In3Au2Co2Sb3 (P3m1)

This crystal was built from In3Cu2Co2Sb3 (P3m1; itself made from Pt2Si3 by substitution) by replacing Cu by Au.

How was it computed?
Our DFT code relaxed the cell in r2SCAN, with our DFT code's soft PAW datasets, plane waves to 500 eV, Gaussian smearing of 0.1 eV. A copy was also relaxed with the hybrid HSE06 (our DFT code) and PBEsol (our DFT code).

Computing times, on virtual CPUs of a shared AMD EPYC server
Method | k-points | One run
r2SCAN (our DFT code) | 8×8×2 | 66 s on 1 CPU
PBEsol (our DFT code) | 8×8×2 | 44 s on 1 CPU
SCAN (VASP) | 8×8×2 | not given
HSE06 (our DFT code) | 8×8×2 | 83 s on 6 CPUs
HSEsol (our DFT code) | 8×8×2 | 78 s on 6 CPUs
PBEsol+DMFT (w2dynamics) | 10×10×2 | not given
One run is the wall time to compute the 10-atom cell from scratch, at fixed geometry with those k-points, plus any analysis of its bands, orbitals and charges, which differs between methods. DMFT's k-points and times are for primitive cells, which can have fewer atoms, and one run covers its bands and all the iterations of its loop.

The properties listed below are for a state with no moment on Co. HSE06 tends to make a metal's bands too wide and its moments too large, so a GGA is often nearer to measurement. The density of states is a broadened average over interpolated bands, and can be 20% or more from the value at the Fermi level itself.

Where are the atoms?
data_In3Au2Co2Sb3
_symmetry_space_group_name_H-M 'P3m1'
_symmetry_Int_Tables_number 156
_cell_length_a 4.239
_cell_length_b 4.239
_cell_length_c 13.487
_cell_angle_alpha 90
_cell_angle_beta 90
_cell_angle_gamma 120
loop_
_atom_site_label
_atom_site_fract_x
_atom_site_fract_y
_atom_site_fract_z
Co1 0.6667 0.3333 0.6501
Co2 0.3333 0.6667 0.1479
Au1 0.3333 0.6667 0.3525
Au2 0.6667 0.3333 0.8456
In1 0.3333 0.6667 0.5768
In2 0.6667 0.3333 0.4502
In3 0.3333 0.6667 0.9413
Sb1 0.6667 0.3333 0.083
Sb2 0 0 0.2365
Sb3 0 0 0.716

What does the calculation predict?
Property | r2SCAN | HSE06 | PBEsol
Formation energy (eV/atom) | −0.045 | 0.017 | −0.092
Volume per atom (Å³) | 20.99 | 20.80 | 20.54
Bulk modulus (GPa) | 89 | 89 | 95
Density of states at E_F (states/eV per atom) | 0.52 | 0.37 | 0.57
Shear modulus (GPa) | 26 | 24 | 26
Debye temperature from elasticity (K) | 200 | 193 | 200

It has no band gap in r2SCAN. It has none in HSE06 or HSEsol either. Dynamical mean-field theory (PBEsol+DMFT in w2dynamics; U = 7.3 eV and J = 0.88 eV on Co d; a static U of 2 eV on Sb p) describes the paramagnet at 600 K. Such results depend on U and J, and some true Mott insulators stay metals. The paramagnet is a Fermi liquid. It has a mass enhancement of 1.2 and no large unscreened d moment.

What is known of its stability?
At 0 K, PBEsol finds no imaginary vibration at the zone centre.